Relaxed structures: CsBi2Br7

One point defect at a time was put into CsBi2Br7: Br vacancy (site 4 of 7); Br interstitial. The perfect cell has 40 atoms. Its lattice was held, and the atoms relaxed.

CsBi2Br7 (P-1), relaxed in HSE06:
{"group": "P-1", "cell": {"a": 7.858, "b": 9.946, "c": 10.749, "alpha": 76.4, "beta": 83.6, "gamma": 76.85}, "sites": [["Bi", "2i", 0.1892, 0.3007, 0.5621], ["Bi", "2i", 0.3726, 0.6389, 0.1259], ["Br", "2i", 0.0116, 0.7584, 0.1759], ["Br", "2i", 0.1131, 0.6274, 0.5652], ["Br", "2i", 0.2229, 0.0309, 0.5545], ["Br", "2i", 0.27, 0.4804, 0.9543], ["Br", "2i", 0.3652, 0.8642, 0.9338], ["Br", "2i", 0.3863, 0.3483, 0.3344], ["Br", "2i", 0.4751, 0.7837, 0.2901], ["Cs", "2i", 0.1259, 0.128, 0.1896]]}

CsBi2Br7 (P-1), relaxed in PBEsol:
{"group": "P-1", "cell": {"a": 7.567, "b": 9.618, "c": 10.565, "alpha": 76.28, "beta": 83.64, "gamma": 76.68}, "sites": [["Bi", "2i", 0.1927, 0.2991, 0.5603], ["Bi", "2i", 0.3718, 0.6375, 0.1269], ["Br", "2i", 0.003, 0.2382, 0.8238], ["Br", "2i", 0.128, 0.6238, 0.5695], ["Br", "2i", 0.2264, 0.0185, 0.5509], ["Br", "2i", 0.2564, 0.4823, 0.9536], ["Br", "2i", 0.36, 0.8763, 0.932], ["Br", "2i", 0.397, 0.3444, 0.3237], ["Br", "2i", 0.4676, 0.7896, 0.2978], ["Cs", "2i", 0.1161, 0.1305, 0.1906]]}

CsBi2Br7 (P-1), relaxed in r2SCAN:
{"group": "P-1", "cell": {"a": 7.691, "b": 9.753, "c": 10.708, "alpha": 76.15, "beta": 83.7, "gamma": 76.35}, "sites": [["Bi", "2i", 0.1922, 0.2969, 0.5595], ["Bi", "2i", 0.3722, 0.6397, 0.1261], ["Br", "2i", 0.0013, 0.7606, 0.1765], ["Br", "2i", 0.1231, 0.625, 0.5688], ["Br", "2i", 0.2278, 0.0197, 0.5526], ["Br", "2i", 0.2596, 0.4846, 0.9528], ["Br", "2i", 0.3635, 0.874, 0.9331], ["Br", "2i", 0.3938, 0.3453, 0.328], ["Br", "2i", 0.468, 0.7873, 0.2958], ["Cs", "2i", 0.1157, 0.1339, 0.1873]]}

A neutral Br vacancy (site 4 of 7) in CsBi2Br7 (P-1), 40-atom cell, spin-polarized, relaxed in HSE06:
39
Lattice="-5.5454 9.7136 -0.052 -6.6523 2.403 10.4131 10.1699 9.6334 -0.0444" pbc="T T T"
Br 1.458 14.8 0.412
Br -0.713 5.193 0.478
Br -0.16 11.1 0.607
Br 7.701 11.239 0.605
Bi -3.251 6.413 1.28
Bi 4.581 6.434 1.285
Br 4.39 17.241 1.721
Cs -4.072 11.414 1.807
Br 2.077 7.742 1.853
Cs 3.766 11.252 2.079
Br -2.081 8.163 2.959
Br 5.949 8.207 2.967
Br -3.742 4.201 3.302
Br -1.285 13.849 3.418
Br 0.485 4.666 4.478
Br -6.738 10.414 4.499
Bi 3.011 17.419 4.496
Bi 0.678 7.773 4.564
Br 0.944 10.433 4.584
Br 2.768 14.269 4.622
Br 4.832 11.204 5.706
Br -3.038 11.326 5.749
Bi -2.675 13.952 5.792
Br -2.525 17.153 5.825
Bi -5.004 4.206 5.937
Br -4.839 7.391 5.937
Br 1.57 17.671 6.816
Br -0.729 7.881 6.922
Br -7.8 13.485 7.256
Br -0.162 13.717 7.372
Cs 1.862 10.679 8.35
Cs -5.841 10.397 8.374
Br -6.213 4.218 8.479
Br -3.997 14.095 8.565
Bi -6.565 15.26 9.029
Bi 1.174 15.531 9.138
Br -9.764 10.495 9.602
Br -1.883 10.59 9.695
Br -3.458 6.91 9.915

A neutral Br vacancy (site 4 of 7) in CsBi2Br7 (P-1), 40-atom cell, spin-polarized, relaxed in PBEsol:
39
Lattice="-5.3218 9.3762 -0.0248 -6.3973 2.3398 10.2349 9.8113 9.3285 -0.0115" pbc="T T T"
Br 1.525 14.284 0.431
Br -0.505 5.013 0.507
Br -0.136 10.634 0.651
Br 7.429 10.795 0.707
Bi -3.108 6.061 1.143
Bi 4.411 6.239 1.3
Br 4.19 16.674 1.718
Br 1.926 7.534 1.838
Cs -3.847 10.928 1.898
Cs 3.537 10.922 2.066
Br -1.911 7.901 2.974
Br 5.703 8.04 3.034
Br -3.523 3.932 3.244
Br -1.16 13.356 3.297
Br 0.358 4.541 4.393
Br 2.586 13.837 4.449
Bi 2.94 16.875 4.427
Bi 0.591 7.573 4.508
Br -6.469 10.197 4.477
Br 0.924 10.242 4.585
Br -2.888 10.855 5.646
Br 4.604 10.762 5.673
Bi -2.545 13.517 5.718
Bi -4.804 4.083 5.767
Br -4.491 7.132 5.805
Br -2.315 16.561 5.844
Br -0.788 7.707 6.923
Br 1.574 17.103 6.86
Br -7.539 12.962 7.128
Br -0.07 13.249 7.262
Cs -5.494 10.046 8.215
Cs 1.829 10.254 8.248
Br -6.08 4.23 8.386
Br -3.757 13.583 8.442
Bi -6.305 14.783 8.898
Bi 1.24 15.042 9.055
Br -9.388 10.237 9.416
Br -1.796 10.392 9.545
Br -3.417 6.73 9.76

A neutral Br vacancy (site 4 of 7) in CsBi2Br7 (P-1), 40-atom cell, spin-polarized, relaxed in r2SCAN:
39
Lattice="-5.3842 9.4804 -0.0062 -6.5106 2.3648 10.381 9.9981 9.4727 -0.0138" pbc="T T T"
Br -0.589 5.042 0.525
Br 1.578 14.452 0.463
Br -0.121 10.784 0.666
Br 7.546 10.949 0.69
Bi -3.154 6.219 1.242
Bi 4.518 6.34 1.302
Br 4.316 16.944 1.769
Br 2.01 7.613 1.862
Cs -3.957 11.142 1.868
Cs 3.662 11.111 2.064
Br -1.973 8.013 3
Br 5.807 8.13 3.051
Br -3.568 4.055 3.331
Br -1.164 13.526 3.393
Br 0.413 4.587 4.45
Bi 3.021 17.136 4.542
Bi 0.658 7.672 4.585
Br -6.587 10.311 4.559
Br 0.96 10.341 4.627
Br 2.704 14.025 4.556
Br 4.744 10.935 5.736
Br -2.91 10.981 5.744
Bi -2.555 13.628 5.799
Bi -4.893 4.11 5.897
Br -4.609 7.244 5.928
Br -2.342 16.775 5.918
Br 1.612 17.332 6.925
Br -0.746 7.779 6.972
Br -7.596 13.138 7.259
Br -0.049 13.415 7.358
Cs -5.59 10.133 8.403
Cs 1.918 10.386 8.383
Br -6.136 4.212 8.486
Br -3.806 13.756 8.574
Bi -6.373 14.932 9.052
Bi 1.203 15.234 9.198
Br -9.507 10.349 9.59
Br -1.78 10.496 9.686
Br -3.427 6.831 9.883

A neutral Br interstitial in CsBi2Br7 (P-1), 40-atom cell, spin-polarized, relaxed in HSE06:
41
Lattice="-5.5454 9.7136 -0.052 -6.6523 2.403 10.4131 10.1699 9.6334 -0.0444" pbc="T T T"
Br -0.892 5.264 0.219
Br 1.412 14.8 0.46
Br -0.187 11.094 0.674
Br 7.794 11.386 0.653
Bi -3.341 6.599 1.253
Bi 4.529 6.344 1.354
Br 4.399 17.633 1.69
Cs 3.546 10.908 1.763
Br 1.942 7.547 1.864
Cs -4.026 11.417 1.939
Br -1.982 8.358 2.91
Br 4.758 14.093 2.905
Br 5.821 8.229 3.008
Br -1.226 13.777 3.514
Br -2.717 4.536 3.747
Br 0.524 4.542 4.51
Br -6.875 10.539 4.511
Bi 2.876 17.561 4.515
Bi 0.568 7.702 4.562
Br 0.937 10.334 4.612
Br 2.246 14.516 5.319
Br 4.588 11.336 5.687
Br -3.069 11.236 5.769
Br -2.613 17.049 5.831
Bi -5.309 4.332 5.897
Br -4.962 7.479 5.945
Bi -2.671 13.855 5.859
Br 1.461 17.893 6.798
Br -0.824 7.809 6.944
Br -8.066 13.512 7.42
Br -0.334 13.32 7.681
Cs 1.928 10.313 8.42
Cs -5.95 10.45 8.374
Br -4.17 13.935 8.509
Br -6.254 4.301 8.601
Bi 1.268 15.343 8.928
Bi -6.671 15.223 9.054
Br -1.087 16.695 9.618
Br -1.977 10.487 9.749
Br -9.723 10.729 9.672
Br -3.53 6.854 10.011

A neutral Br interstitial in CsBi2Br7 (P-1), 40-atom cell, spin-polarized, relaxed in PBEsol:
41
Lattice="-5.3218 9.3762 -0.0248 -6.3973 2.3398 10.2349 9.8113 9.3285 -0.0115" pbc="T T T"
Br -0.798 5.036 0.255
Br 1.487 14.253 0.508
Br 7.486 10.924 0.614
Br -0.166 10.621 0.721
Bi -3.283 6.308 1.236
Bi 4.363 6.131 1.386
Br 4.156 17.175 1.661
Br 1.795 7.336 1.845
Cs 3.483 10.622 1.754
Cs -3.935 11.069 1.924
Br 4.389 13.826 2.874
Br -1.94 8.111 2.967
Br 5.604 8.008 3.093
Br -1.132 13.22 3.389
Br -2.615 4.292 3.666
Br 0.31 4.407 4.427
Bi 0.509 7.5 4.515
Br -6.584 10.278 4.475
Bi 2.85 16.969 4.483
Br 0.96 10.13 4.595
Br 2.116 14.094 5.422
Br 4.547 10.89 5.516
Br -2.995 10.723 5.658
Bi -4.949 4.203 5.763
Bi -2.562 13.356 5.77
Br -2.38 16.425 5.786
Br -4.58 7.237 5.887
Br 1.471 17.398 6.828
Br -0.814 7.66 6.963
Br -7.718 12.969 7.261
Br -0.377 12.786 7.562
Cs 2.074 9.973 8.241
Cs -5.609 10.065 8.293
Br -3.914 13.461 8.409
Br -5.918 4.147 8.506
Bi 1.325 14.851 8.69
Bi -6.391 14.751 8.952
Br -9.328 10.439 9.518
Br -1.107 16.184 9.479
Br -1.86 10.249 9.613
Br -3.495 6.68 9.846

A neutral Br interstitial in CsBi2Br7 (P-1), 40-atom cell, spin-polarized, relaxed in r2SCAN:
41
Lattice="-5.3842 9.4804 -0.0062 -6.5106 2.3648 10.381 9.9981 9.4727 -0.0138" pbc="T T T"
Br -0.806 5.079 0.288
Br 1.527 14.433 0.536
Br -0.156 10.776 0.722
Br 7.589 11.112 0.713
Bi -3.291 6.454 1.267
Bi 4.465 6.234 1.377
Br 4.306 17.393 1.684
Cs 3.537 10.782 1.756
Br 1.877 7.438 1.867
Cs -3.97 11.251 1.952
Br 4.565 13.964 2.935
Br -1.97 8.218 3.006
Br 5.716 8.116 3.085
Br -1.117 13.416 3.482
Br -2.675 4.358 3.744
Br 0.444 4.484 4.491
Bi 0.57 7.622 4.578
Br 0.97 10.262 4.641
Br -6.679 10.381 4.562
Bi 2.914 17.227 4.583
Br 2.183 14.244 5.423
Br 4.619 11.045 5.629
Br -2.976 10.898 5.771
Bi -5.127 4.213 5.871
Bi -2.541 13.525 5.865
Br -2.397 16.684 5.867
Br -4.708 7.308 5.978
Br 1.524 17.592 6.903
Br -0.799 7.727 6.998
Br -7.812 13.156 7.394
Br -0.296 12.967 7.698
Cs 2.056 10.066 8.39
Cs -5.667 10.162 8.441
Br -3.968 13.645 8.525
Br -6.09 4.153 8.624
Bi 1.309 15.028 8.936
Bi -6.474 14.902 9.08
Br -1.09 16.415 9.639
Br -1.856 10.36 9.742
Br -9.428 10.546 9.661
Br -3.512 6.78 9.964
